Relaxed structures: LiZnP

One point defect at a time was put into LiZnP: Li vacancy; Li-on-Zn antisite; P-on-Zn antisite. The perfect cell has 24 atoms. Its lattice was held, and the atoms relaxed.

A neutral Li vacancy in LiZnP (F-43m), 24-atom cell, spin-polarized, relaxed in r2SCAN (VASP):
{"group": "F-43m", "cell": {"a": 11.406}, "sites": [["Li", "4b", 0, 0, 0.5], ["Li", "24g", 0.0021, 0.25, 0.25], ["P", "16e", 0.1243, 0.1243, 0.1243], ["P", "16e", 0.125, 0.125, 0.625], ["Zn", "4c", 0.25, 0.25, 0.25], ["Zn", "4d", 0.25, 0.25, 0.75], ["Zn", "24f", 0, 0, 0.2446]]}

A neutral Li vacancy in LiZnP (F-43m), 24-atom cell, spin-polarized, relaxed in LDA (VASP):
{"group": "F-43m", "cell": {"a": 11.221}, "sites": [["Li", "4b", 0, 0, 0.5], ["Li", "24g", 0.0016, 0.25, 0.25], ["P", "16e", 0.1239, 0.1239, 0.1239], ["P", "16e", 0.1249, 0.1249, 0.6249], ["Zn", "4c", 0.25, 0.25, 0.25], ["Zn", "4d", 0.25, 0.25, 0.75], ["Zn", "24f", 0, 0, 0.2453]]}

A neutral Li-on-Zn antisite in LiZnP (F-43m), 24-atom cell, spin-polarized, relaxed in r2SCAN (VASP):
{"group": "F-43m", "cell": {"a": 11.406}, "sites": [["Li", "4a", 0, 0, 0], ["Li", "4b", 0, 0, 0.5], ["Li", "4d", 0.25, 0.25, 0.75], ["Li", "24g", 0.0038, 0.25, 0.75], ["P", "16e", 0.1233, 0.1233, 0.6233], ["P", "16e", 0.1251, 0.1251, 0.1251], ["Zn", "4c", 0.25, 0.25, 0.25], ["Zn", "24f", 0, 0, 0.2536]]}

A neutral Li-on-Zn antisite in LiZnP (F-43m), 24-atom cell, spin-polarized, relaxed in LDA (VASP):
{"group": "F-43m", "cell": {"a": 11.221}, "sites": [["Li", "4a", 0, 0, 0], ["Li", "4b", 0, 0, 0.5], ["Li", "4d", 0.25, 0.25, 0.75], ["Li", "24g", 0.0033, 0.25, 0.75], ["P", "16e", 0.1237, 0.1237, 0.6237], ["P", "16e", 0.125, 0.125, 0.125], ["Zn", "4c", 0.25, 0.25, 0.25], ["Zn", "24f", 0, 0, 0.2531]]}

A neutral P-on-Zn antisite in LiZnP (F-43m), 24-atom cell, spin-polarized, relaxed in r2SCAN (VASP):
{"group": "F-43m", "cell": {"a": 11.406}, "sites": [["Li", "4a", 0, 0, 0], ["Li", "4b", 0, 0, 0.5], ["Li", "24g", 0.002, 0.25, 0.75], ["P", "4d", 0.25, 0.25, 0.75], ["P", "16e", 0.1221, 0.1221, 0.6221], ["P", "16e", 0.1251, 0.1251, 0.1251], ["Zn", "4c", 0.25, 0.25, 0.25], ["Zn", "24f", 0, 0, 0.2495]]}

A neutral P-on-Zn antisite in LiZnP (F-43m), 24-atom cell, spin-polarized, relaxed in LDA (VASP):
{"group": "F-43m", "cell": {"a": 11.221}, "sites": [["Li", "4a", 0, 0, 0], ["Li", "4b", 0, 0, 0.5], ["Li", "24g", 0.0002, 0.25, 0.25], ["P", "4d", 0.25, 0.25, 0.75], ["P", "16e", 0.1227, 0.1227, 0.6227], ["P", "16e", 0.125, 0.125, 0.125], ["Zn", "4c", 0.25, 0.25, 0.25], ["Zn", "24f", 0, 0, 0.2495]]}
